Relaxed structures: In5GaP3As3

In In5GaP3As3, every P atom was replaced by N or Sb. Each began in the structure of In5GaP3As3, and the atoms and the lattice relaxed within its symmetry.

In5GaP3As3 (Cm), relaxed in r2SCAN (VASP):
{"group": "Cm", "cell": {"a": 18.311, "b": 4.193, "c": 8.375, "beta": 103.22}, "sites": [["As", "2a", 0.0109, 0, 0.0039], ["As", "2a", 0.3302, 0, 0.6656], ["As", "2a", 0.3346, 0, 0.1667], ["Ga", "2a", 0.0877, 0.5, 0.0431], ["In", "2a", 0.0829, 0.5, 0.5422], ["In", "2a", 0.2442, 0, 0.8765], ["In", "2a", 0.2443, 0, 0.3676], ["In", "2a", 0.419, 0.5, 0.7098], ["In", "2a", 0.4221, 0.5, 0.2109], ["P", "2a", 0.0015, 0, 0.5025], ["P", "2a", 0.1611, 0.5, 0.3201], ["P", "2a", 0.1616, 0.5, 0.8412]]}

In5GaP3As3 (Cm), relaxed in PBEsol (VASP):
{"group": "Cm", "cell": {"a": 18.242, "b": 4.179, "c": 8.347, "beta": 103.22}, "sites": [["As", "2a", 0.1654, 0.5, 0.8332], ["As", "2a", 0.1698, 0.5, 0.3346], ["As", "2a", 0.4891, 0.5, 0.9962], ["Ga", "2a", 0.4123, 0, 0.957], ["In", "2a", 0.0778, 0, 0.7887], ["In", "2a", 0.081, 0, 0.2904], ["In", "2a", 0.2559, 0.5, 0.1237], ["In", "2a", 0.256, 0.5, 0.6324], ["In", "2a", 0.4169, 0, 0.4577], ["P", "2a", 0.3384, 0, 0.159], ["P", "2a", 0.3389, 0, 0.6798], ["P", "2a", 0.4984, 0.5, 0.4973]]}

In5GaP3As3 (Cm), relaxed in LDA (CP2K):
{"group": "Cm", "cell": {"a": 18.122, "b": 4.151, "c": 8.292, "beta": 103.22}, "sites": [["As", "2a", 0.1655, 0.5, 0.8333], ["As", "2a", 0.1698, 0.5, 0.3345], ["As", "2a", 0.4892, 0.5, 0.9962], ["Ga", "2a", 0.4124, 0, 0.9569], ["In", "2a", 0.0779, 0, 0.789], ["In", "2a", 0.081, 0, 0.2903], ["In", "2a", 0.2558, 0.5, 0.6322], ["In", "2a", 0.2558, 0.5, 0.1238], ["In", "2a", 0.4168, 0, 0.4577], ["P", "2a", 0.3384, 0, 0.1589], ["P", "2a", 0.3389, 0, 0.6798], ["P", "2a", 0.4984, 0.5, 0.4974]]}

In5GaN3As3 (Cm), relaxed in r2SCAN (VASP):
{"group": "Cm", "cell": {"a": 16.688, "b": 3.901, "c": 7.739, "beta": 103.34}, "sites": [["As", "2a", 0.17, 0.5, 0.8259], ["As", "2a", 0.1732, 0.5, 0.3448], ["As", "2a", 0.4813, 0.5, 0.994], ["Ga", "2a", 0.3963, 0, 0.9507], ["In", "2a", 0.0676, 0, 0.7555], ["In", "2a", 0.0708, 0, 0.3153], ["In", "2a", 0.2716, 0.5, 0.1329], ["In", "2a", 0.2804, 0.5, 0.642], ["In", "2a", 0.415, 0, 0.4542], ["N", "2a", 0.3414, 0, 0.1619], ["N", "2a", 0.3478, 0, 0.6822], ["N", "2a", 0.4847, 0.5, 0.4906]]}

In5GaN3As3 (Cm), relaxed in PBEsol (VASP):
{"group": "Cm", "cell": {"a": 16.7, "b": 3.887, "c": 7.692, "beta": 103.21}, "sites": [["As", "2a", 0.0185, 0, 0.0059], ["As", "2a", 0.3269, 0, 0.6543], ["As", "2a", 0.3302, 0, 0.1749], ["Ga", "2a", 0.1041, 0.5, 0.0492], ["In", "2a", 0.0849, 0.5, 0.5461], ["In", "2a", 0.2187, 0, 0.3575], ["In", "2a", 0.228, 0, 0.8668], ["In", "2a", 0.4295, 0.5, 0.6841], ["In", "2a", 0.4328, 0.5, 0.2458], ["N", "2a", 0.0158, 0, 0.5098], ["N", "2a", 0.1519, 0.5, 0.3176], ["N", "2a", 0.1587, 0.5, 0.838]]}

In5GaN3As3 (Cm), relaxed in LDA (CP2K):
{"group": "Cm", "cell": {"a": 16.637, "b": 3.856, "c": 7.641, "beta": 103.2}, "sites": [["As", "2a", 0.1701, 0.5, 0.8252], ["As", "2a", 0.1728, 0.5, 0.3453], ["As", "2a", 0.4816, 0.5, 0.9939], ["Ga", "2a", 0.3961, 0, 0.9509], ["In", "2a", 0.0675, 0, 0.7549], ["In", "2a", 0.0704, 0, 0.3154], ["In", "2a", 0.2718, 0.5, 0.1335], ["In", "2a", 0.2808, 0.5, 0.6417], ["In", "2a", 0.4152, 0, 0.4542], ["N", "2a", 0.3413, 0, 0.1622], ["N", "2a", 0.3479, 0, 0.6822], ["N", "2a", 0.4845, 0.5, 0.4906]]}

In5GaSb3As3 (Cm), relaxed in r2SCAN (VASP):
{"group": "Cm", "cell": {"a": 19.251, "b": 4.429, "c": 8.896, "beta": 103.37}, "sites": [["As", "2a", 0.0043, 0, 0.0014], ["As", "2a", 0.3322, 0, 0.6731], ["As", "2a", 0.3382, 0, 0.1625], ["Ga", "2a", 0.0759, 0.5, 0.0382], ["In", "2a", 0.0843, 0.5, 0.5402], ["In", "2a", 0.253, 0, 0.8832], ["In", "2a", 0.259, 0, 0.3735], ["In", "2a", 0.4132, 0.5, 0.7231], ["In", "2a", 0.4169, 0.5, 0.1928], ["Sb", "2a", 0.1624, 0.5, 0.8453], ["Sb", "2a", 0.1661, 0.5, 0.3179], ["Sb", "2a", 0.4948, 0.5, 0.499]]}

In5GaSb3As3 (Cm), relaxed in PBEsol (VASP):
{"group": "Cm", "cell": {"a": 19.152, "b": 4.413, "c": 8.862, "beta": 103.38}, "sites": [["As", "2a", 0.1619, 0.5, 0.8374], ["As", "2a", 0.1678, 0.5, 0.327], ["As", "2a", 0.4955, 0.5, 0.9986], ["Ga", "2a", 0.4243, 0, 0.9616], ["In", "2a", 0.0831, 0, 0.8075], ["In", "2a", 0.0868, 0, 0.2767], ["In", "2a", 0.241, 0.5, 0.6262], ["In", "2a", 0.2471, 0.5, 0.117], ["In", "2a", 0.4157, 0, 0.46], ["Sb", "2a", 0.0053, 0, 0.5011], ["Sb", "2a", 0.3338, 0, 0.6822], ["Sb", "2a", 0.3377, 0, 0.1547]]}

In5GaSb3As3 (Cm), relaxed in LDA (CP2K):
{"group": "Cm", "cell": {"a": 18.999, "b": 4.378, "c": 8.789, "beta": 103.37}, "sites": [["As", "2a", 0.162, 0.5, 0.8375], ["As", "2a", 0.1678, 0.5, 0.3273], ["As", "2a", 0.4954, 0.5, 0.9986], ["Ga", "2a", 0.4241, 0, 0.9612], ["In", "2a", 0.0831, 0, 0.8074], ["In", "2a", 0.0867, 0, 0.2769], ["In", "2a", 0.2412, 0.5, 0.6265], ["In", "2a", 0.2473, 0.5, 0.1174], ["In", "2a", 0.4157, 0, 0.4597], ["Sb", "2a", 0.0052, 0, 0.5011], ["Sb", "2a", 0.3339, 0, 0.6819], ["Sb", "2a", 0.3377, 0, 0.1546]]}
